Relaxed structures: HfGeO4

Films of HfGeO4 with (100) faces were cut to different thicknesses. Each has the bulk's composition, and bare surfaces. Indices refer to the conventional cell of the ordered crystal (Cmmm). The in-plane lattice was held at the bulk's, and all atoms relaxed.

HfGeO4 (Cmmm), relaxed in PBEsol (CP2K):
{"group": "Cmmm", "cell": {"a": 6.512, "b": 6.649, "c": 3.066}, "sites": [["Ge", "2c", 0, 0.5, 0.5], ["Hf", "2a", 0, 0, 0], ["O", "4h", 0.2053, 0, 0.5], ["O", "4i", 0, 0.3135, 0]]}

The (100) surface of HfGeO4 (Cmmm), 6.5 Å film, relaxed in LDA (VASP):
12
Lattice="6.5762 0 0 0 3.0227 0 0 0 18.9336" pbc="T T F"
O 3.288 1.511 6.358
Hf 3.288 0 7.529
O 1.176 0 7.782
O 5.4 0 7.782
Ge 0 1.511 8.125
O 3.288 1.511 9.057
O 0 1.511 9.877
Ge 3.288 1.511 10.809
O 2.112 0 11.152
O 4.464 0 11.152
Hf 0 0 11.404
O 0 1.511 12.575

The (100) surface of HfGeO4 (Cmmm), 6.5 Å film, relaxed in PBEsol (CP2K):
12
Lattice="6.6487 0 0 0 3.0665 0 0 0 18.9336" pbc="T T F"
O 3.324 1.533 6.37
Hf 3.324 0 7.515
O 1.2 0 7.753
O 5.449 0 7.753
Ge 0 1.533 8.112
O 3.324 1.533 9.041
O 0 1.533 9.892
Ge 3.324 1.533 10.822
O 2.125 0 11.181
O 4.524 0 11.181
Hf 0 0 11.419
O 0 1.533 12.563

The (100) surface of HfGeO4 (Cmmm), 9.7 Å film, relaxed in LDA (VASP):
18
Lattice="6.5762 0 0 0 3.0227 0 0 0 22.1608" pbc="T T F"
O 3.288 1.511 6.553
O 1.162 0 7.68
Hf 3.288 0 7.737
O 5.414 0 7.68
Ge 0 1.511 7.927
O 3.288 1.511 9.236
O 0 1.511 9.715
Hf 0 0 11.08
O 2.033 0 11.08
O 4.543 0 11.08
Ge 3.288 1.511 11.08
O 0 1.511 12.445
O 3.288 1.511 12.924
Ge 0 1.511 14.234
Hf 3.288 0 14.423
O 1.162 0 14.481
O 5.414 0 14.481
O 3.288 1.511 15.607

The (100) surface of HfGeO4 (Cmmm), 9.7 Å film, relaxed in PBEsol (CP2K):
18
Lattice="6.6487 0 0 0 3.0665 0 0 0 22.1608" pbc="T T F"
O 3.324 1.533 6.546
O 1.183 0 7.645
O 5.465 0 7.645
Hf 3.324 0 7.707
Ge 0 1.533 7.907
O 3.324 1.533 9.198
O 0 1.533 9.73
Hf 0 0 11.08
O 2.041 0 11.08
O 4.607 0 11.08
Ge 3.324 1.533 11.08
O 0 1.533 12.431
O 3.324 1.533 12.962
Ge 0 1.533 14.254
O 1.183 0 14.515
Hf 3.324 0 14.454
O 5.465 0 14.515
O 3.324 1.533 15.615

The (100) surface of HfGeO4 (Cmmm), 12.9 Å film, relaxed in LDA (VASP):
24
Lattice="6.5762 0 0 0 3.0227 0 0 0 25.3879" pbc="T T F"
O 3.288 1.511 6.438
Hf 3.288 0 7.618
O 1.165 0 7.739
O 5.411 0 7.739
Ge 0 1.511 8.026
O 3.288 1.511 9.123
O 0 1.511 9.803
Ge 3.288 1.511 10.927
O 2.058 0 11.04
O 4.518 0 11.04
Hf 0 0 11.217
O 0 1.511 12.521
O 3.288 1.511 12.867
Hf 3.288 0 14.171
O 1.23 0 14.348
O 5.346 0 14.348
Ge 0 1.511 14.461
O 3.288 1.511 15.585
O 0 1.511 16.265
Ge 3.288 1.511 17.362
O 2.123 0 17.649
O 4.453 0 17.649
Hf 0 0 17.77
O 0 1.511 18.949

The (100) surface of HfGeO4 (Cmmm), 12.9 Å film, relaxed in PBEsol (CP2K):
24
Lattice="6.6487 0 0 0 3.0665 0 0 0 25.3879" pbc="T T F"
O 3.324 1.533 6.409
Hf 3.324 0 7.564
O 1.187 0 7.677
O 5.461 0 7.677
Ge 0 1.533 7.983
O 3.324 1.533 9.065
O 0 1.533 9.792
Ge 3.324 1.533 10.902
O 2.071 0 11.033
O 4.577 0 11.033
Hf 0 0 11.204
O 0 1.533 12.48
O 3.324 1.533 12.908
Hf 3.324 0 14.184
O 1.253 0 14.355
O 5.396 0 14.355
Ge 0 1.533 14.486
O 3.324 1.533 15.596
O 0 1.533 16.323
Ge 3.324 1.533 17.404
O 2.137 0 17.71
O 4.512 0 17.71
Hf 0 0 17.824
O 0 1.533 18.979
